Relaxed structures: InGa3Se3S

In InGa3Se3S, one Ga atom in 12 (site 1 of 3) was replaced by Al, Si or Sn. All runs used one cell of 32 atoms, in which the atoms and the lattice relaxed.

InGa3Se3S (P3m1), relaxed in r2SCAN+D3(BJ) (VASP):
{"group": "P3m1", "cell": {"a": 3.77, "c": 16.185}, "sites": [["Ga", "1a", 0, 0, 0.9089], ["Ga", "1c", "2/3", "1/3", 0.429], ["Ga", "1c", "2/3", "1/3", 0.5791], ["In", "1a", 0, 0, 0.0702], ["S", "1c", "2/3", "1/3", 0.8477], ["Se", "1b", "1/3", "2/3", 0.358], ["Se", "1b", "1/3", "2/3", 0.6502], ["Se", "1c", "2/3", "1/3", 0.1569]]}

InGa3Se3S (P3m1), relaxed in rev-vdW-DF2 (VASP):
{"group": "P3m1", "cell": {"a": 3.804, "c": 16.109}, "sites": [["Ga", "1b", "1/3", "2/3", 0.4197], ["Ga", "1b", "1/3", "2/3", 0.5718], ["Ga", "1c", "2/3", "1/3", 0.0923], ["In", "1c", "2/3", "1/3", 0.929], ["S", "1b", "1/3", "2/3", 0.1549], ["Se", "1a", 0, 0, 0.3468], ["Se", "1a", 0, 0, 0.6447], ["Se", "1b", "1/3", "2/3", 0.8407]]}

Al substituting for Ga (site 1 of 3) in InGa3Se3S (P3m1), 1 in 12, relaxed in r2SCAN+D3(BJ) (VASP):
{"group": "P3m1", "cell": {"a": 7.538, "c": 16.186}, "sites": [["Al", "1a", 0, 0, 0.9005], ["Ga", "1b", "1/3", "2/3", 0.4294], ["Ga", "1b", "1/3", "2/3", 0.5795], ["Ga", "3d", 0.0017, 0.5009, 0.9104], ["Ga", "3d", 0.3334, 0.1667, 0.4291], ["Ga", "3d", 0.3335, 0.1667, 0.5792], ["In", "1a", 0, 0, 0.0648], ["In", "3d", 0.5011, 0.0021, 0.072], ["S", "1b", "1/3", "2/3", 0.848], ["S", "3d", 0.3331, 0.1666, 0.8478], ["Se", "1b", "1/3", "2/3", 0.157], ["Se", "1c", "2/3", "1/3", 0.3581], ["Se", "1c", "2/3", "1/3", 0.6503], ["Se", "3d", 0.1666, 0.3331, 0.6504], ["Se", "3d", 0.1668, 0.3336, 0.3583], ["Se", "3d", 0.3288, 0.1644, 0.157]]}

Al substituting for Ga (site 1 of 3) in InGa3Se3S (P3m1), 1 in 12, relaxed in rev-vdW-DF2 (VASP):
{"group": "P3m1", "cell": {"a": 7.604, "c": 16.134}, "sites": [["Al", "1a", 0, 0, 0.8992], ["Ga", "1b", "1/3", "2/3", 0.4283], ["Ga", "1b", "1/3", "2/3", 0.5803], ["Ga", "3d", 0.0024, 0.5012, 0.9098], ["Ga", "3d", 0.3335, 0.1668, 0.5802], ["Ga", "3d", 0.3336, 0.1668, 0.4282], ["In", "1a", 0, 0, 0.0647], ["In", "3d", 0.501, 0.0019, 0.0731], ["S", "1b", "1/3", "2/3", 0.8455], ["S", "3d", 0.3328, 0.1664, 0.8457], ["Se", "1b", "1/3", "2/3", 0.1599], ["Se", "1c", "2/3", "1/3", 0.3552], ["Se", "1c", "2/3", "1/3", 0.653], ["Se", "3d", 0.1666, 0.3333, 0.653], ["Se", "3d", 0.1667, 0.3334, 0.3555], ["Se", "3d", 0.328, 0.164, 0.1592]]}

Si substituting for Ga (site 1 of 3) in InGa3Se3S (P3m1), 1 in 12, relaxed in r2SCAN+D3(BJ) (VASP):
{"group": "P3m1", "cell": {"a": 7.563, "c": 16.085}, "sites": [["Ga", "1b", "1/3", "2/3", 0.4289], ["Ga", "1b", "1/3", "2/3", 0.5797], ["Ga", "3d", 0.0112, 0.5056, 0.908], ["Ga", "3d", 0.3342, 0.1671, 0.5807], ["Ga", "3d", 0.3343, 0.1671, 0.4295], ["In", "1a", 0, 0, 0.0653], ["In", "3d", 0.0089, 0.5045, 0.0702], ["S", "1b", "1/3", "2/3", 0.8419], ["S", "3d", 0.3126, 0.1563, 0.851], ["Se", "1b", "1/3", "2/3", 0.1632], ["Se", "1c", "2/3", "1/3", 0.3575], ["Se", "1c", "2/3", "1/3", 0.6532], ["Se", "3d", 0.1663, 0.3326, 0.3585], ["Se", "3d", 0.1668, 0.3337, 0.6512], ["Se", "3d", 0.3314, 0.1657, 0.1532], ["Si", "1a", 0, 0, 0.9036]]}

Si substituting for Ga (site 1 of 3) in InGa3Se3S (P3m1), 1 in 12, relaxed in rev-vdW-DF2 (VASP):
{"group": "P3m1", "cell": {"a": 7.638, "c": 16.039}, "sites": [["Ga", "1b", "1/3", "2/3", 0.4273], ["Ga", "1b", "1/3", "2/3", 0.58], ["Ga", "3d", 0.0115, 0.5057, 0.9075], ["Ga", "3d", 0.3344, 0.1672, 0.5811], ["Ga", "3d", 0.3345, 0.1673, 0.4281], ["In", "1a", 0, 0, 0.0668], ["In", "3d", 0.0093, 0.5046, 0.0719], ["S", "1b", "1/3", "2/3", 0.8399], ["S", "3d", 0.3106, 0.1553, 0.849], ["Se", "1b", "1/3", "2/3", 0.1665], ["Se", "1c", "2/3", "1/3", 0.3542], ["Se", "1c", "2/3", "1/3", 0.6555], ["Se", "3d", 0.1662, 0.3324, 0.3553], ["Se", "3d", 0.1669, 0.3338, 0.6531], ["Se", "3d", 0.3311, 0.1655, 0.1561], ["Si", "1a", 0, 0, 0.9033]]}

Sn substituting for Ga (site 1 of 3) in InGa3Se3S (P3m1), 1 in 12, relaxed in r2SCAN+D3(BJ) (VASP) (doubtful):
{"group": "P3m1", "cell": {"a": 7.621, "c": 16.193}, "sites": [["Ga", "1b", "1/3", "2/3", 0.4293], ["Ga", "1b", "1/3", "2/3", 0.5798], ["Ga", "3d", 0.332, 0.166, 0.5788], ["Ga", "3d", 0.332, 0.166, 0.4287], ["Ga", "3d", 0.5024, 0.0048, 0.9095], ["In", "1a", 0, 0, 0.0805], ["In", "3d", 0.502, 0.004, 0.0711], ["S", "1b", "1/3", "2/3", 0.8519], ["S", "3d", 0.3636, 0.1818, 0.8422], ["Se", "1b", "1/3", "2/3", 0.1537], ["Se", "1c", "2/3", "1/3", 0.3601], ["Se", "1c", "2/3", "1/3", 0.6469], ["Se", "3d", 0.1665, 0.333, 0.6496], ["Se", "3d", 0.167, 0.334, 0.3587], ["Se", "3d", 0.3397, 0.1699, 0.1605], ["Sn", "1a", 0, 0, 0.9004]]}

Sn substituting for Ga (site 1 of 3) in InGa3Se3S (P3m1), 1 in 12, relaxed in rev-vdW-DF2 (VASP):
{"group": "P3m1", "cell": {"a": 7.687, "c": 16.151}, "sites": [["Ga", "1b", "1/3", "2/3", 0.4281], ["Ga", "1b", "1/3", "2/3", 0.5805], ["Ga", "3d", 0.3316, 0.1658, 0.5795], ["Ga", "3d", 0.3316, 0.1658, 0.4277], ["Ga", "3d", 0.5022, 0.0044, 0.9086], ["In", "1a", 0, 0, 0.0829], ["In", "3d", 0.502, 0.004, 0.0719], ["S", "1b", "1/3", "2/3", 0.8494], ["S", "3d", 0.3633, 0.1817, 0.8399], ["Se", "1b", "1/3", "2/3", 0.156], ["Se", "1c", "2/3", "1/3", 0.3575], ["Se", "1c", "2/3", "1/3", 0.649], ["Se", "3d", 0.1665, 0.333, 0.6521], ["Se", "3d", 0.167, 0.3341, 0.3557], ["Se", "3d", 0.3414, 0.1707, 0.1633], ["Sn", "1a", 0, 0, 0.9006]]}
